Orthorhombic As2S2Se from first principles

This crystal was built from Bi2S2Se (Immm) by replacing Bi by As.

Structure relaxed by r2SCAN in the program VASP. Relaxed separately: PBEsol (VASP), the machine-learned potential PET-OMat-S and MS-B86bl (VASP).

Computing times, on virtual CPUs of a shared Intel Xeon server
Method | k-points | One run
r2SCAN (VASP) | 13×13×13 | not given
r2SCAN (GPAW) | 13×13×13 | 7.2 min on 8 CPUs
PBEsol (VASP) | 13×13×13 | not given
revTPSS (VASP) | 13×13×13 | not given
MS-B86bl (VASP) | 13×13×13 | not given
PET-OMat-S | n/a | under 1 s on 1 CPU
One run is the wall time to compute the 5-atom cell from scratch, at fixed geometry with those k-points, plus any analysis of its bands, orbitals and charges, which differs between methods.

A machine-learned potential finds that this structure, once disturbed, distorts and gains at least 93 meV per atom. The formation energy's elemental references include the S8 molecule. MS-B86bl is a meta-GGA “made simple”, meant for molecules on metals.

The crystal is orthorhombic (Immm). Its primitive cell in extended XYZ format, in Å:
5
Lattice="-3.6947 0 0 0 5.1166 0 1.8474 -2.5583 -5.7718" pbc="T T T"
S 0 2.558 -2.092
S -1.847 0 -3.68
Se -1.847 0 0
As -1.847 2.558 -3.842
As 0 0 -1.93

As has 4 S at 2.54 to 2.56 and 2 Se at 2.67 Å.

At 0 K, PBEsol finds a vibration that is very soft or unstable. In r2SCAN it is unstable against its elements.

Formation energy (eV/atom): r2SCAN gives 0.027, PBEsol gives −0.047, PET-OMat-S gives 0.019, MS-B86bl gives 0.084
Volume per atom (Å³): r2SCAN gives 21.82, PBEsol gives 21.23, PET-OMat-S gives 22.51, MS-B86bl gives 22.23
Highest TO phonon at Γ (cm⁻¹): PET-OMat-S gives 269

It has no band gap in r2SCAN.